Crystal record: Ge2Mg3ZnO6 (P4mm)

This crystal was modelled from Cd2Sn3ZnO6 (P4mm; itself made from SnO by substitution) by replacing Cd by Ge, then replacing Sn by Mg.

We optimised the atoms and lattice with plane-wave r2SCAN+rVV10 in our DFT code, keeping the symmetry. We then ran the hybrid HSE06 (our DFT code) and rev-vdW-DF2 (VASP) on the result. For comparison we relaxed it with rVV10 (our DFT code).

Computing times, on virtual CPUs of a shared Intel Xeon server
Method | k-points | One run
r2SCAN+rVV10 (our DFT code) | 8×8×2 | 3.6 min on 1 CPU
r2SCAN+rVV10 (VASP) | 8×8×2 | not given
rVV10 (our DFT code) | 8×8×2 | 51 s on 1 CPU
rev-vdW-DF2 (VASP) | 8×8×2 | not given
r2SCAN+rVV10 (our DFT code, second run) | 8×8×2 | 71 s on 1 CPU
HSE06 (our DFT code) | 8×8×2 | 1.7 min on 4 CPUs
One run is the wall time to compute the 12-atom cell from scratch, at fixed geometry with those k-points, plus any analysis of its bands, orbitals and charges, which differs between methods.

A machine-learned potential finds that this structure, once disturbed, distorts and gains at least 190 meV per atom.

data_Ge2Mg3ZnO6
_symmetry_space_group_name_H-M 'P4mm'
_symmetry_Int_Tables_number 99
_cell_length_a 3.84
_cell_length_b 3.84
_cell_length_c 11.43
_cell_angle_alpha 90
_cell_angle_beta 90
_cell_angle_gamma 90
loop_
_atom_site_label
_atom_site_fract_x
_atom_site_fract_y
_atom_site_fract_z
O1 0 0.5 0.9734
O2 0 0.5 0.3383
O3 0 0.5 0.682
Zn1 0.5 0.5 0.6507
Ge1 0 0 0.0495
Ge2 0 0 0.4125
Mg1 0.5 0.5 0.2953
Mg2 0 0 0.678
Mg3 0.5 0.5 0.9266

Property | Method and value
Band gap (eV) | r2SCAN+rVV10 gives 0.68, HSE06 gives 1.69, rVV10 gives 0.50, rev-vdW-DF2 gives 0.43
Formation energy (eV/atom) | r2SCAN+rVV10 gives −1.798, rVV10 gives −1.809
Volume per atom (Å³) | r2SCAN+rVV10 gives 14.05, rVV10 gives 14.77

In r2SCAN+rVV10 the gap is indirect; the valence edge is mainly O p and Zn d.

At 0 K, rVV10 finds a vibration that is very soft or unstable.